Relaxed structures: Rb2PdSe2

In Rb2PdSe2, a fraction x of the Rb atoms was replaced by Cs. Every composition used one cell of 10 atoms with 4 of these sites, and the atoms and the lattice relaxed.

Rb2PdSe2 (Immm), relaxed in HSE06 (our DFT code):
{"group": "Immm", "cell": {"a": 3.804, "b": 7.683, "c": 10.21}, "sites": [["Pd", "2b", 0, 0.5, 0.5], ["Rb", "4i", 0, 0, 0.3063], ["Se", "4g", 0, 0.2103, 0]]}

Rb2PdSe2 (Immm), relaxed in PBEsol (our DFT code):
{"group": "Immm", "cell": {"a": 3.792, "b": 7.493, "c": 10.072}, "sites": [["Pd", "2b", 0, 0.5, 0.5], ["Rb", "4i", 0, 0, 0.3051], ["Se", "4g", 0, 0.2133, 0]]}

Rb2PdSe2 (Immm), relaxed in BEEF-vdW (VASP):
{"group": "Immm", "cell": {"a": 3.9, "b": 7.776, "c": 10.369}, "sites": [["Pd", "2b", 0, 0.5, 0.5], ["Rb", "4i", 0, 0, 0.3043], ["Se", "4g", 0, 0.2121, 0]]}

Rb2PdSe2 (Immm), relaxed in r2SCAN+SOC (our DFT code):
{"group": "Immm", "cell": {"a": 3.807, "b": 7.665, "c": 10.148}, "sites": [["Pd", "2b", 0, 0.5, 0.5], ["Rb", "4i", 0, 0, 0.3055], ["Se", "4g", 0, 0.2127, 0]]}

Rb2PdSe2 (Immm), relaxed in HSEsol (our DFT code):
{"group": "Immm", "cell": {"a": 3.76, "b": 7.549, "c": 10.045}, "sites": [["Pd", "2b", 0, 0.5, 0.5], ["Rb", "4i", 0, 0, 0.3064], ["Se", "4g", 0, 0.2121, 0]]}

CsRb3Pd2Se4 (Cm), relaxed in PBEsol (our DFT code):
{"group": "Cm", "cell": {"a": 10.879, "b": 7.558, "c": 7.609, "beta": 110.37}, "sites": [["Cs", "2a", 0.3062, 0, 0.1556], ["Pd", "2a", 0.0014, 0, 0.7504], ["Pd", "2a", 0.4983, 0.5, 0.249], ["Rb", "2a", 0.1928, 0.5, 0.8468], ["Rb", "2a", 0.1972, 0.5, 0.3476], ["Rb", "2a", 0.3065, 0, 0.653], ["Se", "4b", 0.0042, 0.2106, 0.5027], ["Se", "4b", 0.4946, 0.2889, 0.996]]}

CsRb3Pd2Se4 (Cm), relaxed in r2SCAN (our DFT code):
{"group": "Cm", "cell": {"a": 10.978, "b": 7.74, "c": 7.637, "beta": 110.2}, "sites": [["Cs", "2a", 0.3057, 0, 0.1561], ["Pd", "2a", 0.001, 0, 0.7501], ["Pd", "2a", 0.4982, 0.5, 0.2488], ["Rb", "2a", 0.1924, 0.5, 0.8466], ["Rb", "2a", 0.1973, 0.5, 0.3473], ["Rb", "2a", 0.3072, 0, 0.6536], ["Se", "4b", 0.0051, 0.2097, 0.5032], ["Se", "4b", 0.494, 0.2896, 0.9955]]}

CsRbPdSe2 (C2/m), relaxed in PBEsol (our DFT code):
{"group": "C2/m", "cell": {"a": 11.008, "b": 7.609, "c": 7.633, "beta": 110.28}, "sites": [["Cs", "4i", 0.1916, 0.5, 0.3455], ["Pd", "4i", 0.0029, 0, 0.2514], ["Rb", "4i", 0.196, 0.5, 0.848], ["Se", "4g", 0, 0.2082, 0], ["Se", "4h", 0, 0.2096, 0.5]]}

CsRbPdSe2 (C2/m), relaxed in r2SCAN (our DFT code):
{"group": "C2/m", "cell": {"a": 11.128, "b": 7.805, "c": 7.664, "beta": 110.07}, "sites": [["Cs", "4i", 0.192, 0.5, 0.3453], ["Pd", "4i", 0.0026, 0, 0.2512], ["Rb", "4i", 0.1957, 0.5, 0.8475], ["Se", "4g", 0, 0.2069, 0], ["Se", "4h", 0, 0.2087, 0.5]]}

CsRbPdSe2 (C2/m), relaxed in BEEF-vdW (VASP):
{"group": "C2/m", "cell": {"a": 11.339, "b": 7.915, "c": 7.858, "beta": 110.2}, "sites": [["Cs", "4i", 0.193, 0.5, 0.3458], ["Pd", "4i", 0.0021, 0, 0.251], ["Rb", "4i", 0.1968, 0.5, 0.8483], ["Se", "4g", 0, 0.2066, 0], ["Se", "4h", 0, 0.208, 0.5]]}

CsRbPdSe2 (C2/m), relaxed in r2SCAN+SOC (our DFT code):
{"group": "C2/m", "cell": {"a": 11.126, "b": 7.806, "c": 7.664, "beta": 110.06}, "sites": [["Cs", "4i", 0.1921, 0.5, 0.3452], ["Pd", "4i", 0.0026, 0, 0.2512], ["Rb", "4i", 0.1957, 0.5, 0.8475], ["Se", "4g", 0, 0.207, 0], ["Se", "4h", 0, 0.2088, 0.5]]}

CsRbPdSe2 (C2/m), relaxed in HSEsol (our DFT code):
{"group": "C2/m", "cell": {"a": 10.989, "b": 7.668, "c": 7.568, "beta": 110.11}, "sites": [["Cs", "4i", 0.191, 0.5, 0.345], ["Pd", "4i", 0.0025, 0, 0.2512], ["Rb", "4i", 0.1946, 0.5, 0.8471], ["Se", "4g", 0, 0.207, 0], ["Se", "4h", 0, 0.2085, 0.5]]}

Cs3RbPd2Se4 (Cm), relaxed in PBEsol (our DFT code):
{"group": "Cm", "cell": {"a": 11.116, "b": 7.65, "c": 7.656, "beta": 110.08}, "sites": [["Cs", "2a", 0.1939, 0.5, 0.3449], ["Cs", "2a", 0.3052, 0, 0.154], ["Cs", "2a", 0.3097, 0, 0.6541], ["Pd", "2a", 0.0012, 0, 0.2509], ["Pd", "2a", 0.4984, 0.5, 0.7494], ["Rb", "2a", 0.1942, 0.5, 0.8467], ["Se", "4b", 0.0038, 0.2076, 0.503], ["Se", "4b", 0.4949, 0.2933, 0.997]]}

Cs3RbPd2Se4 (Cm), relaxed in r2SCAN (our DFT code):
{"group": "Cm", "cell": {"a": 11.26, "b": 7.855, "c": 7.692, "beta": 109.89}, "sites": [["Cs", "2a", 0.1947, 0.5, 0.3447], ["Cs", "2a", 0.3048, 0, 0.1539], ["Cs", "2a", 0.3098, 0, 0.6542], ["Pd", "2a", 0.0009, 0, 0.2508], ["Pd", "2a", 0.4984, 0.5, 0.7495], ["Rb", "2a", 0.1938, 0.5, 0.8461], ["Se", "4b", 0.0044, 0.2065, 0.5035], ["Se", "4b", 0.4944, 0.2947, 0.9968]]}

Cs2PdSe2 (Immm), relaxed in HSE06 (our DFT code):
{"group": "Immm", "cell": {"a": 3.858, "b": 7.908, "c": 10.747}, "sites": [["Cs", "4i", 0, 0, 0.308], ["Pd", "2b", 0, 0.5, 0.5], ["Se", "4g", 0, 0.2023, 0]]}

Cs2PdSe2 (Immm), relaxed in r2SCAN+SOC (our DFT code):
{"group": "Immm", "cell": {"a": 3.861, "b": 7.894, "c": 10.723}, "sites": [["Cs", "4i", 0, 0, 0.3069], ["Pd", "2b", 0, 0.5, 0.5], ["Se", "4g", 0, 0.2044, 0]]}

Cs2PdSe2 (Immm), relaxed in HSEsol (our DFT code):
{"group": "Immm", "cell": {"a": 3.809, "b": 7.744, "c": 10.563}, "sites": [["Cs", "4i", 0, 0, 0.3082], ["Pd", "2b", 0, 0.5, 0.5], ["Se", "4g", 0, 0.2047, 0]]}
